Crystal record: BaSr3Ca4Sb4 (Amm2)

This crystal was built from SrCaSb (I4/mmm) by replacing 25% of the Sr by Ba in an ordered pattern.

The geometry is from r2SCAN (500 eV cutoff) under symmetry constraints. Values from the hybrid HSE06, PBEsol and the machine-learned potential PET-OMat-S follow a separate relaxation.

Computing times, on virtual CPUs of a shared AMD EPYC server
Method | k-points | One run
r2SCAN | 4×4×4 | 1.9 min on 1 CPU
PBEsol | 4×4×4 | 94 s on 1 CPU
HSE06 | 3×3×3 | 98 s on 2 CPUs
PET-OMat-S | n/a | under 1 s on 1 CPU
One run is the wall time to compute the 12-atom cell from scratch, at fixed geometry with those k-points, plus any analysis of its bands, orbitals and charges, which differs between methods. Semilocal runs correct the energies, forces and stresses of HSE06 for a coarse k-mesh, and a single run's time leaves them out.

Spin-orbit coupling is left out of the properties listed below, though the crystal holds Sb. The HSE06 k-mesh is coarse, which can put its gap about 0.1 eV off.

Orthorhombic, Amm2 (No. 38), with a = 6.966 Å, b = 6.967 Å, c = 17.533 Å
Ca 8f (0.250, 0.250, 0.4993)
Ba 2a (0, 0, 0.1763)
Sr 2b (1/2, 0, 0.6733), 2b (1/2, 0, 0.3265), 2a (0, 0, 0.8272)
Sb 2a (0, 0, 0.3735), 2b (1/2, 0, 0.8680), 2b (1/2, 0, 0.1286), 2a (0, 0, 0.6295)

Property | r2SCAN | HSE06 | PBEsol | PET-OMat-S
Band gap (eV) | 0.22 | 0.48 | 0.00 | n/a
Formation energy (eV/atom) | −1.124 | −1.063 | −0.958 | −0.913
Volume per atom (Å³) | 35.46 | 35.51 | 34.03 | 35.87
Bulk modulus (GPa) | n/a | n/a | 34 | 31
Harmonic-mean electron mass (m_e) | n/a | 0.266 | n/a | n/a
Shear modulus (GPa) | n/a | n/a | 24 | 22
Debye temperature from elasticity (K) | n/a | n/a | 242 | 234

At 0 K, r2SCAN finds no imaginary vibration at the zone centre. Its r2SCAN energy of mixing from SrCaSb and BaCaSb in the I4/mmm structure is +5 meV/atom.